Relaxed structures: TaTi2C3

Films of TaTi2C3 with (010) faces were cut to different thicknesses. Each has the bulk's composition, and bare surfaces. The in-plane lattice was held at the bulk's, and all atoms relaxed.

The (010) surface of TaTi2C3 (Immm), 4.4 Å film, relaxed in PBE (GPAW):
12
Lattice="9.3029 0 0 0 3.1029 0 0 0 15.1954" pbc="T T F"
C 1.565 0 6.462
C 4.651 0 6.508
C 7.738 0 6.462
Ta 0 1.551 6.601
Ti 3.089 1.551 6.573
Ti 6.214 1.551 6.573
Ti 1.563 0 8.622
Ta 4.651 0 8.594
Ti 7.74 0 8.622
C 0 1.551 8.688
C 3.087 1.551 8.733
C 6.216 1.551 8.733

The (010) surface of TaTi2C3 (Immm), 6.6 Å film, relaxed in PBE (GPAW):
18
Lattice="9.3029 0 0 0 3.1029 0 0 0 17.3908" pbc="T T F"
C 1.564 0 6.454
C 4.651 0 6.464
C 7.739 0 6.454
Ta 0 1.551 6.625
Ti 3.106 1.551 6.592
Ti 6.197 1.551 6.592
Ti 1.588 0 8.695
Ta 4.651 0 8.695
Ti 7.715 0 8.695
C 0 1.551 8.695
C 3.086 1.551 8.695
C 6.217 1.551 8.695
Ta 0 1.551 10.766
Ti 3.106 1.551 10.799
Ti 6.197 1.551 10.799
C 1.564 0 10.937
C 4.651 0 10.926
C 7.739 0 10.937

The (010) surface of TaTi2C3 (Immm), 8.8 Å film, relaxed in PBE (GPAW):
24
Lattice="9.3029 0 0 0 3.1029 0 0 0 19.5862" pbc="T T F"
C 1.563 0 6.457
C 4.651 0 6.477
C 7.74 0 6.457
Ta 0 1.551 6.612
Ti 3.107 1.551 6.593
Ti 6.196 1.551 6.593
Ti 1.576 0 8.722
Ta 4.651 0 8.719
Ti 7.727 0 8.722
C 0 1.551 8.664
C 3.082 1.551 8.678
C 6.221 1.551 8.678
C 1.57 0 10.908
C 4.651 0 10.922
C 7.733 0 10.908
Ta 0 1.551 10.867
Ti 3.076 1.551 10.864
Ti 6.227 1.551 10.864
Ti 1.544 0 12.993
Ta 4.651 0 12.974
Ti 7.759 0 12.993
C 0 1.551 13.109
C 3.088 1.551 13.129
C 6.215 1.551 13.129
